Relaxed structures: In3GaAs4

In In3GaAs4, one Ga atom in 6 (site 1 of 2) was replaced by Al or Pb. All runs used one cell of 48 atoms, in which the atoms and the lattice relaxed.

In3GaAs4 (Cm), relaxed in r2SCAN:
{"group": "Cm", "cell": {"a": 7.351, "b": 4.244, "c": 27.876, "beta": 95.05}, "sites": [["As", "2a", 0.1227, 0.5, 0.8682], ["As", "2a", 0.1273, 0, 0.3818], ["As", "2a", 0.2512, 0, 0.7535], ["As", "2a", 0.2512, 0.5, 0.2537], ["As", "2a", 0.3751, 0.5, 0.6254], ["As", "2a", 0.3751, 0, 0.1254], ["As", "2a", 0.4988, 0, 0.4965], ["As", "2a", 0.499, 0.5, 0.9971], ["Ga", "2a", 0.1567, 0, 0.4701], ["Ga", "2a", 0.2806, 0, 0.8418], ["In", "2a", 0.0306, 0.5, 0.5919], ["In", "2a", 0.0307, 0, 0.092], ["In", "2a", 0.1545, 0.5, 0.9636], ["In", "2a", 0.2829, 0.5, 0.3486], ["In", "2a", 0.4068, 0.5, 0.7203], ["In", "2a", 0.4068, 0, 0.2203]]}

In3GaAs4 (Cm), relaxed in PBEsol:
{"group": "Cm", "cell": {"a": 7.326, "b": 4.23, "c": 27.809, "beta": 95.04}, "sites": [["As", "2a", 0.001, 0, 0.0029], ["As", "2a", 0.0011, 0.5, 0.5034], ["As", "2a", 0.1248, 0.5, 0.8746], ["As", "2a", 0.1249, 0, 0.3746], ["As", "2a", 0.2487, 0, 0.7463], ["As", "2a", 0.2488, 0.5, 0.2465], ["As", "2a", 0.3727, 0.5, 0.6182], ["As", "2a", 0.3773, 0, 0.1318], ["Ga", "2a", 0.2193, 0.5, 0.158], ["Ga", "2a", 0.3432, 0.5, 0.5296], ["In", "2a", 0.0932, 0.5, 0.7798], ["In", "2a", 0.0933, 0, 0.2798], ["In", "2a", 0.2172, 0, 0.6515], ["In", "2a", 0.3456, 0, 0.0366], ["In", "2a", 0.4694, 0.5, 0.9082], ["In", "2a", 0.4694, 0, 0.4082]]}

In3GaAs4 (started in Cm), relaxed in HISS:
{"group": "R3m", "cell": {"a": 4.213, "c": 82.792}, "sites": [["As", "3a", 0, 0, 0.0009], ["As", "3a", 0, 0, 0.1249], ["As", "3a", 0, 0, 0.2488], ["As", "3a", 0, 0, 0.3771], ["As", "3a", 0, 0, 0.5011], ["As", "3a", 0, 0, 0.6249], ["As", "3a", 0, 0, 0.7489], ["As", "3a", 0, 0, 0.8729], ["Ga", "3a", 0, 0, 0.7194], ["Ga", "3a", 0, 0, 0.8434], ["In", "3a", 0, 0, 0.0933], ["In", "3a", 0, 0, 0.2172], ["In", "3a", 0, 0, 0.3454], ["In", "3a", 0, 0, 0.4693], ["In", "3a", 0, 0, 0.5933], ["In", "3a", 0, 0, 0.9693]]}

Al substituting for Ga (site 1 of 2) in In3GaAs4 (Cm), 1 in 6, relaxed in r2SCAN:
48
Lattice="6.3645 -3.6746 -0.0002 6.3645 3.6745 -0.0001 -2.1223 1.2253 27.764" pbc="T T T"
As 0.001 0 0.082
As 4.242 0 0.082
As 8.486 -0.001 0.082
In 6.363 -1.224 1.012
In 8.486 2.448 1.012
In 4.245 2.451 1.012
As 2.121 -1.222 3.662
As 6.367 -1.226 3.662
As 4.241 2.449 3.662
Ga 4.243 -2.45 4.391
Al 2.121 1.225 4.389
Ga 6.364 1.225 4.391
As 4.243 -2.45 6.845
As 2.121 1.225 6.837
As 6.364 1.225 6.845
In 0.002 0.001 7.766
In 4.241 0.001 7.766
In 8.486 -0.002 7.766
As 0 0 10.4
As 4.243 0 10.4
As 8.486 0 10.4
In 2.121 -1.225 11.328
In 6.364 -1.225 11.328
In 4.243 2.45 11.328
As 2.121 -1.225 13.977
As 6.364 -1.225 13.977
As 4.243 2.45 13.977
Ga 4.243 -2.449 14.712
Ga 2.121 1.225 14.712
Ga 6.364 1.225 14.712
As 4.243 -2.449 17.165
As 2.121 1.225 17.165
As 6.364 1.225 17.165
In 0 0 18.086
In 4.243 0 18.086
In 8.486 0 18.086
As -0.001 0 20.722
As 4.242 0 20.722
As 8.485 0 20.722
In 2.121 -1.224 21.648
In 6.364 -1.224 21.649
In 4.242 2.45 21.648
As 2.121 -1.224 24.284
As 6.364 -1.224 24.284
As 4.242 2.45 24.284
In 4.242 -2.449 25.211
In 2.121 1.225 25.211
In 6.364 1.225 25.211

Al substituting for Ga (site 1 of 2) in In3GaAs4 (Cm), 1 in 6, relaxed in PBEsol:
48
Lattice="6.3446 -3.6631 -0.0004 6.3445 3.6629 -0.0002 -2.1161 1.2217 27.6982" pbc="T T T"
As 0.001 0 0.083
As 4.229 0 0.082
As 8.46 -0.001 0.082
In 6.343 -1.22 1.015
In 4.232 2.443 1.015
In 8.46 2.44 1.015
As 6.343 -1.22 3.654
As 4.231 2.443 3.655
As 8.459 2.44 3.654
Ga 4.23 -2.442 4.378
Al 2.115 1.221 4.373
Ga 6.344 1.221 4.378
As 4.229 -2.442 6.829
As 2.114 1.221 6.822
As 6.344 1.221 6.829
In 8.459 -0.002 7.75
In 0.001 0.001 7.75
In 4.227 0.001 7.75
As -0.001 0 10.375
As 4.23 0 10.375
As 8.459 0.001 10.375
In 2.114 -1.221 11.304
In 6.344 -1.221 11.304
In 4.229 2.442 11.304
As 2.114 -1.221 13.943
As 6.344 -1.221 13.943
As 4.229 2.442 13.943
Ga 4.229 -2.442 14.667
Ga 2.114 1.221 14.667
Ga 6.344 1.221 14.667
As 4.229 -2.442 17.121
As 2.114 1.221 17.121
As 6.344 1.221 17.121
In -0.001 0 18.043
In 4.229 0 18.043
In 8.459 0 18.043
As -0.001 0.001 20.671
As 4.229 0 20.671
As 8.458 0 20.671
In 2.114 -1.22 21.599
In 6.344 -1.221 21.599
In 4.229 2.443 21.599
As 2.114 -1.22 24.226
As 6.343 -1.22 24.226
As 4.229 2.443 24.226
In 4.229 -2.441 25.155
In 2.114 1.222 25.155
In 6.343 1.222 25.155

Al substituting for Ga (site 1 of 2) in In3GaAs4 (Cm), 1 in 6, relaxed in HISS:
48
Lattice="6.3204 -3.6491 -0.0001 6.3205 3.6492 -0.0001 -2.1072 1.2166 27.589" pbc="T T T"
As 0.001 0.001 0.078
As 4.212 0.001 0.078
As 8.427 -0.001 0.078
In 6.318 -1.215 0.998
In 4.216 2.434 0.998
In 8.427 2.43 0.998
As 6.319 -1.215 3.629
As 4.215 2.434 3.629
As 8.427 2.431 3.629
Ga 4.214 -2.433 4.362
Al 2.107 1.216 4.362
Ga 6.32 1.216 4.362
As 4.214 -2.433 6.806
As 2.107 1.216 6.803
As 6.32 1.217 6.806
In 0.001 0.001 7.719
In 4.213 0.001 7.719
In 8.427 -0.001 7.719
As 0 0 10.336
As 4.214 0 10.336
As 8.427 0 10.336
In 2.107 -1.216 11.254
In 6.32 -1.216 11.254
In 4.213 2.433 11.254
As 2.107 -1.216 13.884
As 6.32 -1.216 13.883
As 4.213 2.433 13.884
Ga 4.213 -2.433 14.622
Ga 2.107 1.217 14.622
Ga 6.32 1.217 14.622
As 4.213 -2.433 17.065
As 2.107 1.217 17.065
As 6.32 1.217 17.065
In 0 0 17.978
In 4.214 0 17.978
In 8.427 0 17.977
As 0 0 20.596
As 4.213 0 20.596
As 8.427 0 20.596
In 2.107 -1.216 21.513
In 6.32 -1.216 21.513
In 4.213 2.433 21.513
As 2.106 -1.216 24.132
As 6.32 -1.216 24.131
As 4.213 2.433 24.132
In 4.213 -2.433 25.049
In 2.106 1.217 25.05
In 6.32 1.217 25.049

Pb substituting for Ga (site 1 of 2) in In3GaAs4 (Cm), 1 in 6, spin-polarized, relaxed in r2SCAN:
48
Lattice="6.4093 -3.7004 -0.0006 6.4097 3.7011 -0.0003 -2.1383 1.2346 27.845" pbc="T T T"
As 0.033 0.019 0.035
As 4.241 0.019 0.036
As 8.546 -0.037 0.035
In 6.368 -1.209 0.944
In 8.546 2.419 0.945
In 4.316 2.492 0.945
As 6.153 -1.085 3.589
As 8.546 2.173 3.59
As 4.528 2.615 3.59
Pb 2.136 1.234 4.287
Ga 4.273 -2.467 4.44
Ga 6.409 1.234 4.44
As 4.273 -2.467 6.898
As 6.409 1.234 6.898
As 2.136 1.234 7.035
In 4.294 -0.012 7.854
In 8.546 0.026 7.854
In 6.388 3.689 7.854
As 4.28 -0.004 10.49
As 8.545 0.011 10.49
As 6.4 3.697 10.49
In 2.136 -1.227 11.408
In 6.414 -1.236 11.406
In 4.267 2.465 11.408
As 2.135 -1.23 14.056
As 6.411 -1.234 14.054
As 4.27 2.467 14.056
Ga 4.273 -2.466 14.77
Ga 2.135 1.234 14.776
Ga 6.409 1.234 14.77
As 4.274 -2.465 17.229
As 2.134 1.235 17.234
As 6.408 1.232 17.229
In 4.27 0.002 18.135
In 8.548 0.003 18.134
In 6.408 3.698 18.135
As 4.267 0.003 20.777
As 8.549 0.004 20.777
As 6.408 3.696 20.777
In 2.135 -1.233 21.694
In 6.409 -1.233 21.664
In 4.272 2.468 21.694
As 2.135 -1.232 24.341
As 6.408 -1.232 24.302
As 4.271 2.468 24.341
In 4.283 -2.459 25.234
In 2.123 1.242 25.234
In 6.408 1.221 25.234

Pb substituting for Ga (site 1 of 2) in In3GaAs4 (Cm), 1 in 6, spin-polarized, relaxed in PBEsol:
48
Lattice="6.3871 -3.6876 -0.0011 6.3874 3.688 -0.0006 -2.1326 1.2313 27.7598" pbc="T T T"
As 0.032 0.018 0.033
As 4.227 0.018 0.033
As 8.516 -0.036 0.032
In 6.347 -1.206 0.94
In 8.517 2.413 0.939
In 4.299 2.482 0.94
As 6.14 -1.086 3.576
As 8.516 2.177 3.576
As 4.502 2.6 3.576
Pb 2.127 1.231 4.276
Ga 6.387 1.231 4.425
Ga 10.644 1.23 4.425
As 4.258 -2.458 6.88
As 6.387 1.23 6.88
As 2.128 1.23 7.014
In 4.279 -0.012 7.832
In 8.516 0.025 7.832
In 6.366 3.675 7.833
As 4.265 -0.004 10.459
As 8.515 0.011 10.459
As 6.377 3.684 10.459
In 2.128 -1.222 11.375
In 6.391 -1.231 11.373
In 4.251 2.456 11.375
As 2.127 -1.225 14.015
As 6.388 -1.229 14.012
As 4.254 2.458 14.015
Ga 4.257 -2.457 14.72
Ga 2.127 1.231 14.727
Ga 6.386 1.23 14.72
As 4.258 -2.456 17.176
As 2.125 1.232 17.182
As 6.385 1.228 17.176
In 4.254 0.003 18.081
In 8.517 0.004 18.08
In 6.385 3.685 18.081
As 4.251 0.004 20.713
As 8.519 0.005 20.712
As 6.384 3.683 20.713
In 2.127 -1.228 21.629
In 6.385 -1.228 21.596
In 4.256 2.46 21.629
As 6.384 -1.227 24.224
As 2.126 -1.227 24.265
As 4.255 2.461 24.265
In 4.267 -2.449 25.155
In 2.113 1.238 25.156
In 6.384 1.217 25.155

Pb substituting for Ga (site 1 of 2) in In3GaAs4 (Cm), 1 in 6, spin-polarized, relaxed in HISS:
48
Lattice="6.3661 -3.6755 0.0002 6.365 3.6735 0.0001 -2.1215 1.2248 27.6406" pbc="T T T"
As 0.031 0.018 0.038
As 4.213 0.017 0.037
As 8.487 -0.038 0.038
In 6.324 -1.202 0.942
In 8.487 2.401 0.94
In 4.285 2.473 0.94
As 6.115 -1.081 3.565
As 8.488 2.159 3.563
As 4.495 2.593 3.563
Pb 2.12 1.225 4.236
Ga 4.242 -2.45 4.402
Ga 6.364 1.225 4.402
As 4.245 -2.451 6.851
As 6.366 1.224 6.851
As 2.122 1.224 6.964
In 4.261 -0.011 7.788
In 8.488 0.018 7.788
In 6.348 3.663 7.788
As 4.251 -0.005 10.408
As 8.488 0.007 10.408
As 6.358 3.669 10.408
In 2.122 -1.22 11.314
In 6.371 -1.229 11.313
In 4.239 2.446 11.314
As 2.122 -1.223 13.945
As 6.368 -1.227 13.944
As 4.242 2.448 13.945
Ga 4.245 -2.45 14.667
Ga 2.122 1.225 14.672
Ga 6.366 1.223 14.667
As 4.246 -2.449 17.113
As 2.12 1.225 17.117
As 6.366 1.222 17.113
In 4.242 0 18.01
In 8.49 0.001 18.01
In 6.364 3.67 18.009
As 4.24 0.001 20.632
As 8.492 0.001 20.632
As 6.365 3.668 20.632
In 2.122 -1.225 21.54
In 6.366 -1.226 21.514
In 4.244 2.449 21.54
As 6.367 -1.226 24.131
As 2.123 -1.226 24.166
As 4.244 2.449 24.166
In 4.256 -2.444 25.054
In 2.111 1.231 25.053
In 6.366 1.21 25.054
